Crystal record: Hf5ZrGa3N3 (Cm)

Hf5ZrGa3N3 was modelled from Hf2GaN (R3m) by replacing 16.7% of the Hf by Zr in an ordered pattern.

Method
The geometry is from r2SCAN (our DFT code, 500 eV cutoff) under symmetry constraints. Values from the hybrid HSE06 (our DFT code) and PBEsol (our DFT code) follow a separate relaxation.

Computing times, on virtual CPUs of a shared AMD EPYC server
Method | k-points | One run
r2SCAN (our DFT code) | 6×6×4 | 2.6 min on 1 CPU
PBEsol (our DFT code) | 6×6×4 | 2 min on 1 CPU
HSE06 (our DFT code) | 6×6×4 | 2.2 min on 8 CPUs
One run is the wall time to compute the 12-atom cell from scratch, at fixed geometry with those k-points, plus any analysis of its bands, orbitals and charges, which differs between methods.

HSE06 tends to make a metal's bands too wide and its moments too large, so a GGA is often nearer to measurement. The density of states is a broadened average over interpolated bands, and can be 20% or more from the value at the Fermi level itself.

Properties
Property | r2SCAN | HSE06 | PBEsol
Formation energy (eV/atom) | −1.202 | −1.164 | −1.210
Volume per atom (Å³) | 15.55 | 15.59 | 15.27
Bulk modulus (GPa) | n/a | n/a | 165
Density of states within 0.4 eV of E_F (states/eV per atom) | 0.33 | 0.28 | 0.35
Shear modulus (GPa) | n/a | n/a | 109
Debye temperature from elasticity (K) | n/a | n/a | 415

It has no band gap in r2SCAN. It has none in HSE06 either. GAM in the program VASP disagrees on the formation energy, giving −0.805 eV/atom. The machine-learned potential PET-OMAD-S disagrees on the shear modulus, giving 81 GPa.

Stability
At 0 K, r2SCAN finds no imaginary vibration at the zone centre.

Structure
The crystal is monoclinic (Cm). Its primitive cell in POSCAR format:
Hf5ZrGa3N3
1.0
-4.8017 2.7719 -0.0002
4.802 2.7725 0.0004
-1.6011 -0.9244 -7.0078
N Ga Zr Hf
3 3 1 5
Direct
0.3364 0.2776 0.8217
0.6636 0.9412 0.8217
0 0.603 0.8215
0.344 0.1076 0.318
0.656 0.7636 0.318
0 0.4461 0.3181
0 0.0021 0.0048
0.333 0.6666 0.9992
0.667 0.3335 0.9992
0.6685 0.548 0.6387
0 0.2096 0.6351
0.3315 0.8794 0.6387